Relaxed structures: KSn2I5

In KSn2I5, every I atom was replaced by Cl or Br. Each began in the structure of KSn2I5, and the atoms and the lattice relaxed within its symmetry.

KSn2I5 (I4/mcm), relaxed in r2SCAN (VASP):
{"group": "I4/mcm", "cell": {"a": 9.0, "c": 15.856}, "sites": [["I", "4c", 0, 0, 0], ["I", "16l", 0.1595, 0.3405, 0.1378], ["K", "4a", 0, 0, 0.25], ["Sn", "8h", 0.1839, 0.3161, 0.5]]}

KSn2I5 (I4/mcm), relaxed in PBE (Quantum ESPRESSO):
{"group": "I4/mcm", "cell": {"a": 9.006, "c": 16.063}, "sites": [["I", "4c", 0, 0, 0], ["I", "16l", 0.1584, 0.3416, 0.1352], ["K", "4a", 0, 0, 0.25], ["Sn", "8h", 0.1776, 0.3224, 0.5]]}

KSn2Cl5 (I4/mcm), relaxed in r2SCAN (VASP):
{"group": "I4/mcm", "cell": {"a": 8.016, "c": 13.996}, "sites": [["Cl", "4c", 0, 0, 0], ["Cl", "16l", 0.1698, 0.3302, 0.1352], ["K", "4a", 0, 0, 0.25], ["Sn", "8h", 0.1752, 0.3248, 0.5]]}

KSn2Br5 (I4/mcm), relaxed in r2SCAN (VASP):
{"group": "I4/mcm", "cell": {"a": 8.407, "c": 14.684}, "sites": [["Br", "4c", 0, 0, 0], ["Br", "16l", 0.1633, 0.3367, 0.1368], ["K", "4a", 0, 0, 0.25], ["Sn", "8h", 0.1794, 0.3206, 0.5]]}

KSn2Br5 (I4/mcm), held on the lattice of KSn2I5, relaxed in r2SCAN (VASP):
{"group": "I4/mcm", "cell": {"a": 9.0, "c": 15.854}, "sites": [["Br", "4c", 0, 0, 0], ["Br", "16l", 0.1655, 0.3345, 0.1279], ["K", "4a", 0, 0, 0.25], ["Sn", "8h", 0.1969, 0.3031, 0.5]]}

KSn2Br5 (I4/mcm), held on the lattice of KSn2I5, relaxed in PBE (Quantum ESPRESSO):
{"group": "I4/mcm", "cell": {"a": 9.006, "c": 16.063}, "sites": [["Br", "4c", 0, 0, 0], ["Br", "16l", 0.1634, 0.3366, 0.1273], ["K", "4a", 0, 0, 0.25], ["Sn", "8h", 0.1966, 0.3034, 0.5]]}
